Relaxed structures from a DFT study of La on C's site in C (Fd-3m)

They can include metastable forms, forms that only their symmetry keeps from distorting, and reference structures, such as a clean host or a free molecule. Many lattices were held, and may come from another functional.

A supercell with the defect (63 C and 1 La atoms, charge -1), relaxed in r2SCAN:
64
Lattice="0 0 7.1222 0 -7.1222 0 7.1222 0 0" pbc="T T T"
La 0.445 -6.677 0.445
C 4.006 -6.677 0.445
C 2.278 -4.844 0.4
C 0.445 -3.116 0.445
C 4.006 -3.116 0.445
C 5.733 -1.388 0.4
C 5.734 -4.844 0.49
C 2.278 -1.388 0.49
C 3.115 -5.795 1.328
C 1.327 -4.006 1.328
C 4.859 -3.969 1.329
C 3.153 -2.263 1.329
C 6.684 -2.226 1.328
C 4.896 -0.437 1.328
C 6.391 -5.501 1.621
C 1.62 -0.731 1.621
C 3.988 -4.893 2.229
C 2.229 -3.134 2.229
C 5.783 -3.098 2.229
C 4.024 -1.339 2.229
C 2.278 -6.722 2.279
C 5.734 -6.632 2.279
C 0.4 -4.844 2.279
C 0.49 -1.388 2.279
C 1.327 -5.795 3.116
C 3.11 -4.012 3.11
C 4.902 -2.22 3.11
C 6.684 -0.437 3.116
C 4.859 -5.794 3.153
C 6.683 -3.969 3.153
C 1.328 -2.263 3.153
C 3.153 -0.438 3.153
C 0.445 -6.677 4.006
C 4.006 -6.677 4.006
C 2.229 -4.893 3.989
C 5.783 -4.893 4.024
C 0.445 -3.116 4.006
C 4.006 -3.116 4.006
C 2.229 -1.339 4.024
C 5.783 -1.339 3.989
C 3.153 -5.794 4.859
C 6.684 -5.795 4.897
C 1.328 -3.969 4.859
C 4.902 -4.012 4.902
C 6.683 -2.263 4.859
C 3.11 -2.22 4.902
C 1.327 -0.437 4.897
C 4.859 -0.438 4.859
C 5.733 -6.722 5.734
C 2.278 -6.632 5.734
C 0.49 -4.844 5.734
C 0.4 -1.388 5.734
C 4.024 -4.893 5.783
C 2.229 -3.098 5.783
C 5.783 -3.134 5.783
C 3.988 -1.339 5.783
C 1.62 -5.501 6.392
C 6.391 -0.731 6.392
C 4.896 -5.795 6.685
C 3.153 -3.969 6.684
C 6.684 -4.006 6.685
C 4.859 -2.263 6.684
C 1.327 -2.226 6.685
C 3.115 -0.437 6.685

A supercell with the defect (215 C and 1 La atoms, charge -1), relaxed in r2SCAN:
216
Lattice="0 0 10.6834 0 -10.6834 0 10.6834 0 0" pbc="T T T"
La 0.452 -10.245 0.438
C 4.017 -10.238 0.445
C 7.557 -10.238 0.444
C 5.787 -8.454 0.444
C 2.291 -8.392 0.397
C 0.446 -6.667 0.444
C 4.037 -6.647 0.44
C 7.539 -6.648 0.449
C 2.23 -4.896 0.444
C 5.787 -4.896 0.444
C 9.345 -4.896 0.444
C 0.445 -3.126 0.445
C 4.036 -3.145 0.449
C 7.538 -3.146 0.44
C 9.283 -1.4 0.397
C 5.787 -1.339 0.444
C 9.285 -8.394 0.493
C 2.291 -1.4 0.495
C 3.126 -9.356 1.326
C 6.669 -9.343 1.34
C 1.327 -7.556 1.326
C 4.9 -7.561 1.334
C 8.403 -7.512 1.338
C 3.123 -5.783 1.335
C 6.664 -5.773 1.335
C 10.234 -5.778 1.34
C 1.341 -4.014 1.34
C 4.91 -4.019 1.335
C 8.452 -4.009 1.334
C 3.172 -2.281 1.338
C 6.674 -2.232 1.335
C 10.247 -2.235 1.326
C 4.905 -0.45 1.34
C 8.447 -0.437 1.326
C 9.948 -9.057 1.625
C 1.63 -0.739 1.633
C 5.787 -10.238 2.229
C 4.006 -8.459 2.223
C 7.539 -8.443 2.24
C 2.224 -6.678 2.223
C 5.783 -6.672 2.229
C 9.334 -6.648 2.24
C 0.446 -4.896 2.229
C 4.012 -4.901 2.229
C 7.563 -4.892 2.229
C 2.241 -3.145 2.24
C 5.792 -3.121 2.229
C 9.35 -3.115 2.223
C 4.036 -1.35 2.24
C 7.569 -1.333 2.223
C 2.291 -10.286 2.29
C 9.285 -10.189 2.288
C 0.397 -8.394 2.288
C 0.493 -1.4 2.29
C 1.327 -9.356 3.126
C 4.9 -9.348 3.122
C 3.113 -7.571 3.112
C 6.665 -7.559 3.123
C 1.335 -5.783 3.122
C 4.896 -5.788 3.117
C 8.45 -5.774 3.123
C 3.124 -4.019 3.123
C 6.679 -4.005 3.117
C 10.239 -4.009 3.122
C 4.91 -2.233 3.123
C 8.462 -2.222 3.112
C 6.674 -0.445 3.122
C 10.247 -0.437 3.126
C 8.403 -9.345 3.17
C 10.236 -7.512 3.17
C 1.339 -2.282 3.172
C 3.173 -0.448 3.172
C 0.446 -10.238 4.016
C 4.037 -10.243 4.035
C 7.539 -10.234 4.035
C 2.224 -8.459 4.005
C 5.783 -8.453 4.01
C 9.334 -8.443 4.034
C 4.006 -6.678 4.004
C 7.563 -6.672 4.01
C 0.441 -6.648 4.035
C 2.231 -4.901 4.011
C 5.787 -4.896 4.007
C 9.344 -4.892 4.01
C 0.45 -3.146 4.035
C 4.012 -3.121 4.011
C 7.569 -3.115 4.004
C 2.242 -1.351 4.035
C 5.792 -1.34 4.011
C 9.35 -1.333 4.005
C 3.123 -9.348 4.899
C 6.664 -9.347 4.909
C 10.234 -9.343 4.904
C 1.335 -7.561 4.899
C 4.896 -7.565 4.894
C 8.45 -7.559 4.908
C 3.118 -5.788 4.895
C 6.676 -5.785 4.898
C 10.238 -5.773 4.909
C 1.336 -4.019 4.909
C 4.899 -4.008 4.898
C 8.456 -4.005 4.894
C 3.124 -2.233 4.909
C 6.679 -2.227 4.895
C 10.239 -2.232 4.899
C 1.341 -0.45 4.904
C 4.91 -0.445 4.909
C 8.452 -0.445 4.899
C 2.23 -10.238 5.786
C 5.787 -10.238 5.786
C 9.345 -10.238 5.786
C 0.446 -8.454 5.786
C 4.012 -8.453 5.781
C 7.563 -8.453 5.791
C 2.231 -6.672 5.781
C 5.787 -6.675 5.786
C 9.344 -6.672 5.791
C 0.446 -4.896 5.786
C 4.008 -4.896 5.786
C 7.566 -4.896 5.786
C 2.23 -3.121 5.791
C 5.787 -3.117 5.786
C 9.344 -3.121 5.781
C 0.446 -1.339 5.786
C 4.012 -1.339 5.791
C 7.563 -1.34 5.781
C 1.341 -9.342 6.668
C 4.91 -9.347 6.663
C 8.452 -9.348 6.673
C 3.124 -7.559 6.664
C 6.679 -7.565 6.678
C 10.239 -7.561 6.673
C 1.336 -5.773 6.663
C 4.899 -5.785 6.675
C 8.456 -5.788 6.678
C 3.118 -4.004 6.678
C 6.675 -4.008 6.675
C 10.238 -4.019 6.663
C 1.335 -2.232 6.673
C 4.895 -2.227 6.678
C 8.45 -2.233 6.664
C 3.122 -0.444 6.673
C 6.664 -0.445 6.663
C 10.233 -0.45 6.668
C 4.036 -10.233 7.537
C 7.538 -10.243 7.537
C 2.241 -8.442 7.537
C 0.45 -6.647 7.537
C 0.441 -3.145 7.537
C 9.333 -1.35 7.537
C 0.445 -10.238 7.556
C 5.792 -8.453 7.562
C 9.35 -8.459 7.568
C 4.012 -6.672 7.562
C 7.569 -6.678 7.568
C 2.23 -4.891 7.562
C 5.787 -4.896 7.565
C 9.344 -4.901 7.562
C 4.005 -3.114 7.568
C 7.563 -3.121 7.562
C 2.224 -1.333 7.568
C 5.782 -1.339 7.562
C 10.247 -9.356 8.447
C 3.172 -9.344 8.401
C 4.909 -7.559 8.449
C 1.339 -7.511 8.401
C 3.124 -5.774 8.449
C 8.45 -4.019 8.449
C 10.235 -2.281 8.401
C 6.665 -2.233 8.449
C 1.326 -0.435 8.447
C 8.402 -0.448 8.401
C 6.674 -9.348 8.451
C 8.462 -7.571 8.461
C 6.679 -5.788 8.455
C 10.239 -5.783 8.451
C 1.335 -4.009 8.451
C 4.895 -4.004 8.456
C 3.112 -2.221 8.461
C 4.9 -0.444 8.451
C 9.283 -10.286 9.283
C 2.291 -10.188 9.282
C 5.787 -10.238 9.343
C 7.569 -8.459 9.349
C 0.493 -8.392 9.283
C 4.036 -8.442 9.332
C 5.792 -6.672 9.343
C 9.35 -6.678 9.349
C 2.242 -6.648 9.332
C 0.446 -4.896 9.343
C 4.012 -4.891 9.343
C 7.563 -4.901 9.343
C 2.224 -3.114 9.349
C 5.782 -3.121 9.343
C 9.333 -3.145 9.332
C 0.396 -1.4 9.282
C 7.539 -1.351 9.332
C 4.005 -1.333 9.349
C 1.63 -9.049 9.943
C 9.94 -0.739 9.943
C 8.447 -9.356 10.246
C 4.905 -9.342 10.233
C 6.674 -7.561 10.238
C 10.247 -7.556 10.246
C 3.173 -7.511 10.234
C 1.341 -5.778 10.233
C 4.91 -5.773 10.238
C 8.452 -5.783 10.238
C 3.122 -4.009 10.238
C 6.664 -4.019 10.238
C 10.233 -4.014 10.233
C 8.402 -2.282 10.234
C 1.326 -2.236 10.247
C 4.9 -2.232 10.238
C 3.127 -0.435 10.247
C 6.669 -0.45 10.233

A supercell with the defect (63 C and 1 La atoms, charge -1), relaxed in HSE06 with r2SCAN's correction to the forces for the k-mesh:
64
Lattice="0 0 7.0868 0 -7.0868 0 7.0868 0 0" pbc="T T T"
La 0.448 -6.647 0.437
C 3.989 -6.644 0.44
C 2.27 -4.818 0.4
C 0.445 -3.1 0.44
C 3.989 -3.1 0.44
C 5.706 -1.382 0.4
C 5.708 -4.82 0.48
C 2.27 -1.382 0.481
C 3.101 -5.763 1.32
C 1.322 -3.985 1.32
C 4.836 -3.948 1.32
C 3.138 -2.25 1.321
C 6.651 -2.213 1.32
C 4.873 -0.434 1.32
C 6.36 -5.472 1.612
C 1.616 -0.728 1.616
C 3.973 -4.869 2.215
C 2.22 -3.116 2.215
C 5.757 -3.085 2.215
C 4.004 -1.332 2.215
C 2.27 -6.684 2.266
C 5.708 -6.604 2.264
C 0.405 -4.82 2.264
C 0.485 -1.382 2.266
C 1.322 -5.763 3.099
C 4.836 -5.763 3.136
C 3.096 -3.99 3.094
C 6.651 -3.948 3.136
C 1.323 -2.25 3.136
C 4.878 -2.208 3.094
C 3.138 -0.435 3.136
C 6.651 -0.434 3.099
C 0.445 -6.644 3.983
C 3.989 -6.643 3.983
C 2.22 -4.868 3.967
C 5.757 -4.869 3.999
C 0.445 -3.1 3.983
C 3.989 -3.1 3.983
C 2.22 -1.332 4
C 5.756 -1.332 3.967
C 3.138 -5.762 4.834
C 1.323 -3.947 4.834
C 6.651 -2.25 4.834
C 4.836 -0.435 4.834
C 6.651 -5.763 4.871
C 4.878 -3.99 4.875
C 3.096 -2.208 4.876
C 1.322 -0.434 4.872
C 5.706 -6.684 5.702
C 2.27 -6.602 5.702
C 0.485 -4.818 5.702
C 0.404 -1.382 5.702
C 4.004 -4.868 5.751
C 2.22 -3.084 5.752
C 5.756 -3.116 5.751
C 3.972 -1.332 5.752
C 1.616 -5.468 6.356
C 6.356 -0.728 6.356
C 4.873 -5.763 6.649
C 6.651 -3.985 6.649
C 3.138 -3.947 6.648
C 1.322 -2.212 6.65
C 4.836 -2.25 6.648
C 3.1 -0.434 6.65

A supercell with the defect (63 C and 1 La atoms, charge -1), relaxed in PBEsol with r2SCAN's correction to the forces for the k-mesh:
64
Lattice="0 0 7.1099 0 -7.1099 0 7.1099 0 0" pbc="T T T"
La 0.45 -6.669 0.438
C 4.001 -6.665 0.441
C 2.276 -4.835 0.402
C 0.447 -3.11 0.441
C 4.001 -3.11 0.441
C 5.726 -1.385 0.402
C 5.728 -4.837 0.48
C 2.276 -1.385 0.482
C 3.11 -5.782 1.325
C 1.327 -3.998 1.325
C 4.853 -3.962 1.326
C 3.147 -2.256 1.326
C 6.673 -2.219 1.325
C 4.889 -0.436 1.325
C 6.38 -5.489 1.618
C 1.623 -0.732 1.623
C 3.985 -4.885 2.222
C 2.228 -3.127 2.223
C 5.776 -3.094 2.222
C 4.018 -1.337 2.223
C 2.276 -6.705 2.271
C 5.728 -6.626 2.27
C 0.408 -4.837 2.27
C 0.486 -1.385 2.271
C 1.327 -5.782 3.109
C 4.853 -5.781 3.145
C 3.107 -4.002 3.104
C 6.672 -3.962 3.145
C 1.328 -2.257 3.146
C 4.893 -2.215 3.104
C 3.148 -0.437 3.146
C 6.673 -0.436 3.109
C 0.447 -6.665 3.996
C 4.001 -6.666 3.996
C 2.228 -4.884 3.98
C 5.776 -4.885 4.013
C 0.447 -3.11 3.996
C 4.002 -3.11 3.996
C 2.228 -1.337 4.013
C 5.775 -1.337 3.98
C 1.328 -3.961 4.85
C 4.852 -0.437 4.85
C 3.147 -5.78 4.85
C 6.673 -5.782 4.888
C 4.893 -4.002 4.891
C 6.671 -2.256 4.85
C 3.106 -2.215 4.892
C 1.326 -0.435 4.888
C 5.726 -6.705 5.722
C 2.276 -6.624 5.722
C 0.486 -4.835 5.722
C 0.405 -1.385 5.722
C 4.018 -4.884 5.77
C 2.228 -3.093 5.77
C 5.775 -3.127 5.77
C 3.985 -1.337 5.77
C 1.623 -5.484 6.375
C 6.375 -0.732 6.375
C 4.889 -5.782 6.671
C 3.148 -3.961 6.669
C 6.673 -3.998 6.671
C 4.852 -2.257 6.669
C 1.326 -2.219 6.672
C 3.11 -0.435 6.672
